Relaxed structures: HfB

Films of HfB were cut with (001) or (100) faces. Each has the bulk's composition, and bare surfaces. The in-plane lattice was held at the bulk's, and all atoms relaxed.

HfB (Cmcm), relaxed in r2SCAN:
{"group": "Cmcm", "cell": {"a": 3.507, "b": 9.136, "c": 3.222}, "sites": [["B", "4c", 0, 0.4439, 0.75], ["Hf", "4c", 0, 0.1425, 0.75]]}

HfB (Cmcm), relaxed in PBEsol:
{"group": "Cmcm", "cell": {"a": 3.485, "b": 9.078, "c": 3.204}, "sites": [["B", "4c", 0, 0.4439, 0.75], ["Hf", "4c", 0, 0.1426, 0.75]]}

The (001) surface of HfB (Cmcm), 11.2 Å film, relaxed in r2SCAN:
14
Lattice="4.8932 0 0 -1.2569 3.2743 0 0 0 22.6136" pbc="T T F"
Hf 2.525 2.848 6.418
B -0.251 1.782 6.613
Hf 1.244 0.478 8.063
B 3.758 1.443 8.118
B -0.162 1.816 9.693
Hf 2.412 2.804 9.703
Hf 1.217 0.467 11.307
B 3.819 1.466 11.307
B -0.162 1.816 12.921
Hf 2.412 2.804 12.911
B 3.758 1.443 14.495
Hf 1.244 0.478 14.551
B -0.251 1.782 16
Hf 2.525 2.848 16.196

The (001) surface of HfB (Cmcm), 11.2 Å film, relaxed in PBEsol:
14
Lattice="4.8621 0 0 -1.2489 3.2534 0 0 0 22.6136" pbc="T T F"
Hf 2.492 2.823 6.446
B -0.241 1.774 6.643
Hf 1.241 0.476 8.079
B 3.736 1.434 8.135
B -0.158 1.806 9.703
Hf 2.398 2.787 9.708
Hf 1.21 0.465 11.307
B 3.791 1.455 11.307
B -0.158 1.806 12.91
Hf 2.398 2.787 12.905
Hf 1.241 0.476 14.535
B 3.736 1.434 14.478
B -0.241 1.774 15.971
Hf 2.492 2.823 16.168

The (100) surface of HfB (Cmcm), 10.5 Å film, relaxed in r2SCAN:
24
Lattice="9.1363 0 0 0 3.222 0 0 0 21.7119" pbc="T T F"
Hf 5.844 0.806 6.51
Hf 3.293 2.417 6.51
B 8.731 0.806 6.693
B 0.405 2.417 6.693
Hf 1.364 0.806 8.237
B 4.053 0.806 8.214
B 5.084 2.417 8.214
Hf 7.772 2.417 8.237
Hf 5.858 0.806 9.99
B 8.641 0.806 9.97
B 0.496 2.417 9.97
Hf 3.279 2.417 9.99
Hf 1.29 0.806 11.722
B 4.072 0.806 11.742
B 5.064 2.417 11.742
Hf 7.847 2.417 11.722
Hf 5.932 0.806 13.474
B 8.621 0.806 13.498
B 0.516 2.417 13.498
Hf 3.204 2.417 13.474
B 4.163 0.806 15.019
B 4.973 2.417 15.019
Hf 1.276 0.806 15.202
Hf 7.861 2.417 15.202

The (100) surface of HfB (Cmcm), 10.5 Å film, relaxed in PBEsol:
24
Lattice="9.0784 0 0 0 3.2038 0 0 0 21.7119" pbc="T T F"
Hf 5.812 0.801 6.54
Hf 3.267 2.403 6.54
B 8.675 0.801 6.722
B 0.403 2.403 6.722
B 4.029 0.801 8.235
B 5.049 2.403 8.235
Hf 1.36 0.801 8.254
Hf 7.718 2.403 8.254
Hf 5.822 0.801 9.997
B 8.586 0.801 9.973
B 0.493 2.403 9.973
Hf 3.256 2.403 9.997
Hf 1.283 0.801 11.715
B 4.046 0.801 11.738
B 5.032 2.403 11.738
Hf 7.796 2.403 11.715
Hf 5.9 0.801 13.458
B 8.568 0.801 13.477
B 0.51 2.403 13.477
Hf 3.179 2.403 13.458
B 4.136 0.801 14.99
B 4.943 2.403 14.99
Hf 1.273 0.801 15.172
Hf 7.806 2.403 15.172
